Relaxed structures: LaLuO3

A uniaxial stress strained LaLuO3 along [100]. Positive strain is tensile. The atoms and the rest of the lattice relaxed, so that the only stress is the imposed one.

LaLuO3 (Pnma), -2% uniaxial strain along [100], relaxed in r2SCAN:
{"group": "Pnma", "cell": {"a": 5.889, "b": 8.423, "c": 5.857}, "sites": [["La", "4c", 0.0453, 0.25, 0.4862], ["Lu", "4a", 0, 0, 0], ["O", "4c", 0.0475, 0.75, 0.1187], ["O", "8d", 0.1968, 0.5643, 0.697]]}

LaLuO3 (Pnma), -2% uniaxial strain along [100], relaxed in PBEsol:
{"group": "Pnma", "cell": {"a": 5.854, "b": 8.373, "c": 5.821}, "sites": [["La", "4c", 0.0467, 0.25, 0.4849], ["Lu", "4a", 0, 0, 0], ["O", "4c", 0.0494, 0.75, 0.1213], ["O", "8d", 0.1979, 0.5663, 0.6982]]}

LaLuO3 (Pnma), -1% uniaxial strain along [100], relaxed in r2SCAN:
{"group": "Pnma", "cell": {"a": 5.949, "b": 8.398, "c": 5.837}, "sites": [["La", "4c", 0.0472, 0.25, 0.4859], ["Lu", "4a", 0, 0, 0], ["O", "4c", 0.049, 0.75, 0.1194], ["O", "8d", 0.1967, 0.564, 0.6959]]}

LaLuO3 (Pnma), -1% uniaxial strain along [100], relaxed in PBEsol:
{"group": "Pnma", "cell": {"a": 5.914, "b": 8.347, "c": 5.801}, "sites": [["La", "4c", 0.0486, 0.25, 0.4845], ["Lu", "4a", 0, 0, 0], ["O", "4c", 0.0509, 0.75, 0.122], ["O", "8d", 0.1976, 0.5659, 0.697]]}

LaLuO3 (Pnma), +1% uniaxial strain along [100], relaxed in r2SCAN:
{"group": "Pnma", "cell": {"a": 6.069, "b": 8.347, "c": 5.799}, "sites": [["La", "4c", 0.0509, 0.25, 0.4854], ["Lu", "4a", 0, 0, 0], ["O", "4c", 0.0514, 0.75, 0.1206], ["O", "8d", 0.196, 0.5633, 0.6934]]}

LaLuO3 (Pnma), +1% uniaxial strain along [100], relaxed in PBEsol:
{"group": "Pnma", "cell": {"a": 6.034, "b": 8.296, "c": 5.761}, "sites": [["La", "4c", 0.0523, 0.25, 0.4841], ["Lu", "4a", 0, 0, 0], ["O", "4c", 0.0532, 0.75, 0.123], ["O", "8d", 0.1965, 0.5649, 0.6941]]}

LaLuO3 (Pnma), +2% uniaxial strain along [100], relaxed in r2SCAN:
{"group": "Pnma", "cell": {"a": 6.129, "b": 8.322, "c": 5.781}, "sites": [["La", "4c", 0.0528, 0.25, 0.4852], ["Lu", "4a", 0, 0, 0], ["O", "4c", 0.0522, 0.75, 0.1211], ["O", "8d", 0.1954, 0.5628, 0.6921]]}

LaLuO3 (Pnma), +2% uniaxial strain along [100], relaxed in PBEsol:
{"group": "Pnma", "cell": {"a": 6.093, "b": 8.27, "c": 5.743}, "sites": [["La", "4c", 0.0541, 0.25, 0.4841], ["Lu", "4a", 0, 0, 0], ["O", "4c", 0.0541, 0.75, 0.1235], ["O", "8d", 0.1959, 0.5644, 0.6926]]}

LaLuO3 (Pnma), +2% uniaxial strain along [100], other dimensions held, relaxed in r2SCAN:
{"group": "Pnma", "cell": {"a": 6.129, "b": 8.373, "c": 5.818}, "sites": [["La", "4c", 0.0512, 0.25, 0.4853], ["Lu", "4a", 0, 0, 0], ["O", "4c", 0.0524, 0.75, 0.1212], ["O", "8d", 0.1958, 0.5633, 0.6932]]}

LaLuO3 (Pnma), +2% uniaxial strain along [100], other dimensions held, relaxed in PBEsol:
{"group": "Pnma", "cell": {"a": 6.093, "b": 8.321, "c": 5.781}, "sites": [["La", "4c", 0.0525, 0.25, 0.4841], ["Lu", "4a", 0, 0, 0], ["O", "4c", 0.0542, 0.75, 0.1237], ["O", "8d", 0.1964, 0.565, 0.6939]]}
